Crystal record: HfZr2PtAu2Al3 (Amm2)

The starting structure is a calculated one from the Open Quantum Materials Database.

We optimised the atoms and lattice with plane-wave r2SCAN in our DFT code, keeping the symmetry. We then ran v2-sregTM (VASP) on the result. For comparison we relaxed it with PBEsol (our DFT code) and the machine-learned potential SevenNet-0.

Computing times, on virtual CPUs of a shared AMD EPYC server
Method | k-points | One run
r2SCAN (our DFT code) | 8×6×6 | 1.8 min on 1 CPU
r2SCAN (VASP) | 8×6×6 | not given
PBEsol (our DFT code) | 8×6×6 | 71 s on 1 CPU
v2-sregTM (VASP) | 8×6×6 | not given
r2SCAN+SOC (our DFT code) | 8×6×6 | 2.5 min on 2 CPUs
HSE06 (our DFT code) | 8×6×6 | 74 s on 8 CPUs
SevenNet-0 | n/a | under 1 s on 1 CPU
One run is the wall time to compute the 9-atom cell from scratch, at fixed geometry with those k-points, plus any analysis of its bands, orbitals and charges, which differs between methods.

v2-sregTM is a simplified and regularised form of Tao and Mo's meta-GGA. The density of states is a broadened average over interpolated bands, and can be 20% or more from the value at the Fermi level itself.

The crystal is orthorhombic (Amm2). Its primitive cell in extended XYZ format, in Å:
9
Lattice="4.1118 0 0 0 5.8341 3.3965 0 -5.8341 3.3965" pbc="T T T"
Al 2.056 0 2.37
Al 2.056 1.43 4.839
Al 2.056 -1.43 4.839
Zr 0 2.408 2.617
Zr 0 -2.408 2.617
Hf 0 0 0.014
Pt 0 0 4.052
Au 2.056 -3.913 4.008
Au 2.056 3.913 4.008

Method | Formation energy (eV/atom) | Bulk modulus (GPa) | Density of states within 0.4 eV of E_F (states/eV per atom) | Shear modulus (GPa)
r2SCAN | −0.879 | n/a | 0.36 | n/a
PBEsol | −0.825 | 155 | 0.43 | 74
SevenNet-0 | −0.775 | 131 | n/a | 20
v2-sregTM | n/a | n/a | 0.42 | n/a

At 0 K, PBEsol finds no imaginary vibration at the zone centre.